Relaxed structures: MgHgTe2

In MgHgTe2, a fraction x of the Hg atoms was replaced by Zn. Every composition used one cell of 8 atoms with 2 of these sites, and the atoms and the lattice relaxed.

MgHgTe2 (Pmn21), relaxed in PBEsol (VASP):
{"group": "Pmn2_1", "cell": {"a": 4.604, "b": 9.136, "c": 6.463}, "sites": [["Hg", "2a", 0, 0.6268, 0.9986], ["Mg", "2a", 0, 0.1241, 0.001], ["Te", "2a", 0, 0.3733, 0.7504], ["Te", "2a", 0, 0.8788, 0.7437]]}

MgHgTe2 (Pmn21), relaxed in mBEEF (VASP):
{"group": "Pmn2_1", "cell": {"a": 4.612, "b": 9.154, "c": 6.484}, "sites": [["Hg", "2a", 0, 0.6286, 0.9994], ["Mg", "2a", 0, 0.1256, 0.0003], ["Te", "2a", 0, 0.3751, 0.7501], ["Te", "2a", 0, 0.8794, 0.7439]]}

MgHgTe2 (Pmn21), relaxed in AM05 (SIESTA):
{"group": "Pmn2_1", "cell": {"a": 4.592, "b": 9.179, "c": 6.456}, "sites": [["Hg", "2a", 0, 0.6276, 0.0014], ["Mg", "2a", 0, 0.1243, 0.9963], ["Te", "2a", 0, 0.3761, 0.7507], ["Te", "2a", 0, 0.8756, 0.7452]]}

Mg2ZnHgTe4 (Pm), relaxed in r2SCAN (GPAW):
{"group": "Pm", "cell": {"a": 6.406, "b": 4.522, "c": 9.049, "beta": 90.09}, "sites": [["Hg", "1b", 0.5035, 0.5, 0.6139], ["Mg", "1a", 0.9987, 0, 0.8779], ["Mg", "1b", 0.4997, 0.5, 0.132], ["Te", "1a", 0.2353, 0, 0.6169], ["Te", "1a", 0.2449, 0, 0.1354], ["Te", "1b", 0.7466, 0.5, 0.879], ["Te", "1b", 0.7789, 0.5, 0.3702], ["Zn", "1a", 0.0051, 0, 0.3749]]}

Mg2ZnHgTe4 (Pm), relaxed in AM05 (SIESTA):
{"group": "Pm", "cell": {"a": 6.375, "b": 4.507, "c": 9.026, "beta": 90.17}, "sites": [["Hg", "1b", 0.5003, 0.5, 0.6181], ["Mg", "1a", 0.9998, 0, 0.8741], ["Mg", "1b", 0.4966, 0.5, 0.1371], ["Te", "1a", 0.7561, 0, 0.1334], ["Te", "1a", 0.7607, 0, 0.6119], ["Te", "1b", 0.2203, 0.5, 0.3769], ["Te", "1b", 0.2566, 0.5, 0.8772], ["Zn", "1a", 0.9968, 0, 0.3713]]}

MgZnTe2 (Pmn21), relaxed in PBEsol (VASP):
{"group": "Pmn2_1", "cell": {"a": 4.407, "b": 8.894, "c": 6.244}, "sites": [["Mg", "2a", 0, 0.1321, 0.9985], ["Te", "2a", 0, 0.3851, 0.7332], ["Te", "2a", 0, 0.865, 0.766], ["Zn", "2a", 0, 0.6164, 0.996]]}

MgZnTe2 (Pmn21), relaxed in r2SCAN (GPAW):
{"group": "Pmn2_1", "cell": {"a": 4.427, "b": 8.922, "c": 6.274}, "sites": [["Mg", "2a", 0, 0.1319, 0.9989], ["Te", "2a", 0, 0.3847, 0.7339], ["Te", "2a", 0, 0.8655, 0.7649], ["Zn", "2a", 0, 0.6169, 0.9959]]}

MgZnTe2 (Pmn21), relaxed in AM05 (SIESTA):
{"group": "Pmn2_1", "cell": {"a": 4.423, "b": 8.919, "c": 6.258}, "sites": [["Mg", "2a", 0, 0.1382, 0.9984], ["Te", "2a", 0, 0.3901, 0.7313], ["Te", "2a", 0, 0.8683, 0.7672], ["Zn", "2a", 0, 0.6211, 0.9968]]}
